Crystal record: LaMn2Sn2N (Cmmm)

This crystal was derived from LaMn2Ge2N (P4/mmm) by replacing Ge by Sn.

How was it computed?
Structure relaxed by PBEsol in the program VASP. Relaxed separately: the machine-learned potential PET-OMat-S.

Computing times, on virtual CPUs of a shared Intel Xeon server
Method | k-points | One run
PBEsol (VASP) | 7×7×7 | not given
r2SCAN (VASP) | 7×7×7 | not given
HSE06 (VASP) | 4×4×4 | not given
PET-OMat-S | n/a | under 1 s on 1 CPU
PBEsol+DMFT (w2dynamics) | 10×10×6 | 5.2 min on 8 CPUs
One run is the wall time to compute the 12-atom cell from scratch, at fixed geometry with those k-points, plus any analysis of its bands, orbitals and charges, which differs between methods. DMFT's k-points and times are for primitive cells, which can have fewer atoms, and one run covers its bands and all the iterations of its loop.

A machine-learned potential finds that this structure, once disturbed, distorts and gains at least 127 meV per atom. The relaxed crystal lies within 0.1 Å of the higher symmetry P4/mmm. In a test of crystals so near a higher symmetry, about one in twenty had stopped over 1 meV per atom short of its minimum. The formation energy's elemental references include antiferromagnetic fcc Mn. Bulk LaMn2Sn2N was computed with one antiparallel order, which can lower its symmetry. At its relaxed geometry under PBEsol, the parallel order ends about 45 meV per magnetic atom higher, and no other order was tried.

Where are the atoms?
data_LaMn2Sn2N
_symmetry_space_group_name_H-M 'Cmmm'
_symmetry_Int_Tables_number 65
_cell_length_a 5.741
_cell_length_b 5.782
_cell_length_c 6.335
_cell_angle_alpha 90
_cell_angle_beta 90
_cell_angle_gamma 90
loop_
_atom_site_label
_atom_site_fract_x
_atom_site_fract_y
_atom_site_fract_z
N1 0 0 0.5
Mn1 0.25 0.25 0.5
Sn1 0 0.5 0.228
La1 0 0 0

What is known of its stability?
At 0 K, PET-OMat-S finds it unstable, with imaginary vibration at the zone centre (down to 68i cm⁻¹).

What does the calculation predict?
Formation energy (eV/atom): PBEsol gives −0.375, PET-OMat-S gives −0.335
Volume per atom (Å³): PBEsol gives 17.52, PET-OMat-S gives 18.83
Bulk modulus (GPa): PET-OMat-S gives 78

It has no band gap in PBEsol. Dynamical mean-field theory (PBEsol+DMFT in w2dynamics; U = 6.8 eV and J = 0.76 eV on Mn d; a static U of 6 eV on N p; no 4f states) describes the paramagnet at 600 K. Such results depend on U and J, and some true Mott insulators stay metals. The paramagnet is a bad metal, in which d electrons of Mn scatter too strongly to form quasiparticles, so it has no mass enhancement. It has unscreened d moments of up to 3.5 μB.